TbN2 (Fm-3m)

TbN2 was derived from TbO2 (Fm-3m) by replacing O by N.

We optimised the atoms and lattice with plane-wave PBEsol in VASP, keeping the symmetry. For comparison we relaxed it with the machine-learned potential MACE-MPA-0.

Computing times, on virtual CPUs of a shared Intel Xeon server
Method | k-points | One run
PBEsol (VASP) | 12×12×12 | 2.4 min on 2 CPUs
SCAN (VASP) | 12×12×12 | 2.4 min on 8 CPUs
HSEsol (VASP) | 7×7×7 | 12 min on 16 CPUs
MACE-MPA-0 | n/a | under 1 s on 1 CPU
One run is the wall time to compute the 3-atom cell from scratch, at fixed geometry with those k-points, plus any analysis of its bands, orbitals and charges, which differs between methods.

A machine-learned potential finds that this structure, once disturbed, distorts and gains at least 1087 meV per atom. PBEsol: Without U the 4f levels lie too near the Fermi level. The Fermi velocity is from interpolated bands, which at times puts it 10 to 20% too low. The density of states is a broadened average over interpolated bands, and can be 20% or more from the value at the Fermi level itself. The spins were started parallel, and another order may lie lower.

Formation energy (eV/atom): PBEsol gives −0.243, MACE-MPA-0 gives 0.245
Spin moment per atom (μB): PBEsol gives 1.67
Volume per atom (Å³): PBEsol gives 12.59, MACE-MPA-0 gives 15.23
Density of states at E_F (states/eV per atom): PBEsol gives 0.51
Mean Fermi velocity (10⁵ m/s): PBEsol gives 4.2

It has no band gap in PBEsol, and the states at the Fermi level are mainly N p and Tb f.

At 0 K, MACE-MPA-0 finds it unstable against strain.

Cubic, Fm-3m (No. 225), with a = 5.326 Å
N 8c (1/4, 1/4, 1/4)
Tb 4a (0, 0, 0)